Relaxed structures: SrO

Biaxial strain was applied to SrO in the (111) plane. Positive strain is tensile. The atoms and the rest of the lattice relaxed, so that the only stress is the imposed one.

SrO (Fm-3m), relaxed in PBEsol+D3(BJ) (Quantum ESPRESSO):
{"group": "Fm-3m", "cell": {"a": 5.076}, "sites": [["O", "4a", 0, 0, 0], ["Sr", "4b", 0, 0, 0.5]]}

SrO (Fm-3m), relaxed in PBEsol+D3 (SIESTA):
{"group": "Fm-3m", "cell": {"a": 5.102}, "sites": [["O", "4a", 0, 0, 0], ["Sr", "4b", 0, 0, 0.5]]}

SrO (Fm-3m), -1% biaxial strain in the (111) plane, relaxed in PBEsol (VASP):
{"group": "R-3m", "cell": {"a": 3.594, "c": 8.954}, "sites": [["O", "3a", 0, 0, 0], ["Sr", "3b", 0, 0, 0.5]]}

SrO (Fm-3m), -1% biaxial strain in the (111) plane, relaxed in PBEsol+D3(BJ) (Quantum ESPRESSO):
{"group": "R-3m", "cell": {"a": 3.554, "c": 8.857}, "sites": [["O", "3a", 0, 0, 0], ["Sr", "3b", 0, 0, 0.5]]}

SrO (Fm-3m), -1% biaxial strain in the (111) plane, relaxed in PBEsol+D3 (SIESTA):
{"group": "R-3m", "cell": {"a": 3.572, "c": 8.898}, "sites": [["O", "3a", 0, 0, 0], ["Sr", "3b", 0, 0, 0.5]]}

SrO (Fm-3m), -0.5% biaxial strain in the (111) plane, relaxed in PBEsol (VASP):
{"group": "R-3m", "cell": {"a": 3.612, "c": 8.924}, "sites": [["O", "3a", 0, 0, 0], ["Sr", "3b", 0, 0, 0.5]]}

SrO (Fm-3m), -0.5% biaxial strain in the (111) plane, relaxed in PBEsol+D3(BJ) (Quantum ESPRESSO):
{"group": "R-3m", "cell": {"a": 3.572, "c": 8.825}, "sites": [["O", "3a", 0, 0, 0], ["Sr", "3b", 0, 0, 0.5]]}

SrO (Fm-3m), -0.5% biaxial strain in the (111) plane, relaxed in PBEsol+D3 (SIESTA):
{"group": "R-3m", "cell": {"a": 3.59, "c": 8.868}, "sites": [["O", "3a", 0, 0, 0], ["Sr", "3b", 0, 0, 0.5]]}

SrO (Fm-3m), +0.5% biaxial strain in the (111) plane, relaxed in PBEsol (VASP):
{"group": "R-3m", "cell": {"a": 3.648, "c": 8.863}, "sites": [["O", "3a", 0, 0, 0], ["Sr", "3b", 0, 0, 0.5]]}

SrO (Fm-3m), +0.5% biaxial strain in the (111) plane, relaxed in PBEsol+D3(BJ) (Quantum ESPRESSO):
{"group": "R-3m", "cell": {"a": 3.608, "c": 8.759}, "sites": [["O", "3a", 0, 0, 0], ["Sr", "3b", 0, 0, 0.5]]}

SrO (Fm-3m), +0.5% biaxial strain in the (111) plane, relaxed in PBEsol+D3 (SIESTA):
{"group": "R-3m", "cell": {"a": 3.626, "c": 8.806}, "sites": [["O", "3a", 0, 0, 0], ["Sr", "3b", 0, 0, 0.5]]}

SrO (Fm-3m), +1% biaxial strain in the (111) plane, relaxed in PBEsol (VASP):
{"group": "R-3m", "cell": {"a": 3.667, "c": 8.832}, "sites": [["O", "3a", 0, 0, 0], ["Sr", "3b", 0, 0, 0.5]]}

SrO (Fm-3m), +1% biaxial strain in the (111) plane, relaxed in PBEsol+D3(BJ) (Quantum ESPRESSO):
{"group": "R-3m", "cell": {"a": 3.626, "c": 8.726}, "sites": [["O", "3a", 0, 0, 0], ["Sr", "3b", 0, 0, 0.5]]}

SrO (Fm-3m), +1% biaxial strain in the (111) plane, relaxed in PBEsol+D3 (SIESTA):
{"group": "R-3m", "cell": {"a": 3.644, "c": 8.774}, "sites": [["O", "3a", 0, 0, 0], ["Sr", "3b", 0, 0, 0.5]]}

SrO (Fm-3m), +1% biaxial strain in the (111) plane, other dimensions held, relaxed in PBEsol (VASP):
{"group": "R-3m", "cell": {"a": 3.667, "c": 8.893}, "sites": [["O", "3a", 0, 0, 0], ["Sr", "3b", 0, 0, 0.5]]}

SrO (Fm-3m), +1% biaxial strain in the (111) plane, other dimensions held, relaxed in PBEsol+D3(BJ) (Quantum ESPRESSO):
{"group": "R-3m", "cell": {"a": 3.626, "c": 8.793}, "sites": [["O", "3a", 0, 0, 0], ["Sr", "3b", 0, 0, 0.5]]}

SrO (Fm-3m), +1% biaxial strain in the (111) plane, other dimensions held, relaxed in PBEsol+D3 (SIESTA):
{"group": "R-3m", "cell": {"a": 3.644, "c": 8.837}, "sites": [["O", "3a", 0, 0, 0], ["Sr", "3b", 0, 0, 0.5]]}
